AlInTeS5 (P1)

This crystal was modelled from In2TeS5 (P1) by replacing 50% of the In by Ga in an ordered pattern, then replacing Ga by Al.

PBEsol: plane-wave DFT (our DFT code), gave the structure
DD-RSH-CAM+SOC: dielectric-dependent hybrid DFT (our DFT code), at the PBEsol geometry
PET-MAD-S 1.6: machine-learned potential, relaxed for itself

Computing times, on virtual CPUs of a shared AMD EPYC server
Method | k-points | One run
PBEsol (our DFT code) | 5×6×5 | 88 s on 1 CPU
TM (VASP) | 5×6×5 | not given
DD-RSH-CAM+SOC (our DFT code) | 3×3×3 | 4.3 min on 2 CPUs
PET-MAD-S 1.6 | n/a | under 1 s on 1 CPU
One run is the wall time to compute the 8-atom cell from scratch, at fixed geometry with those k-points, plus any analysis of its bands, orbitals and charges, which differs between methods. One run of DD-RSH-CAM+SOC (our DFT code) leaves out the run for its permittivity.

The formation energy's elemental references include the S8 molecule. DD-RSH-CAM is a range-separated dielectric-dependent hybrid on PBE, with full exact exchange at short range and a share 1/ε∞ at long range. Its range is here the published mean, and isn't fitted. By the cell's electronic permittivity in r2SCAN, 1/ε∞ is 15.3%. A review of the runs doubts the volume per atom from PET-MAD-S 1.6, as this method may have relaxed the cell to another structure than the given one.

Band gap (eV): PBEsol gives 1.52, DD-RSH-CAM+SOC gives 2.58
Formation energy (eV/atom): PBEsol gives −0.446, PET-MAD-S 1.6 gives −0.586
Volume per atom (Å³): PBEsol gives 25.25, PET-MAD-S 1.6 gives 27.48
Mean static permittivity: PBEsol gives 17.5

In PBEsol the gap is indirect; the valence edge is mainly S p; the conduction edge is mainly Te p and S p. r2SCAN in our DFT code has no result, as its relaxation didn't settle in 14 steps. The hybrid HSE06 in our DFT code has no result, as its relaxation didn't settle in 14 steps.

At 0 K, PBEsol finds no imaginary vibration at the zone centre.

{"space_group": "P1 (No. 1)", "abc_angstrom": [6.377, 6.441, 6.475], "angles": [119.29, 96.34, 111.33], "sites": [["S", "1a", 0.4191, 0.1748, 0.0007], ["S", "1a", 0.8007, 0.5544, 0.8701], ["S", "1a", 0.3086, 0.9781, 0.3516], ["S", "1a", 0.9798, 0.295, 0.3484], ["S", "1a", 0.8742, 0.9693, 0.6583], ["Al", "1a", 0.0457, 0.9996, 0.0302], ["In", "1a", 0.891, 0.5929, 0.2736], ["Te", "1a", 0.2972, 0.3062, 0.7331]]}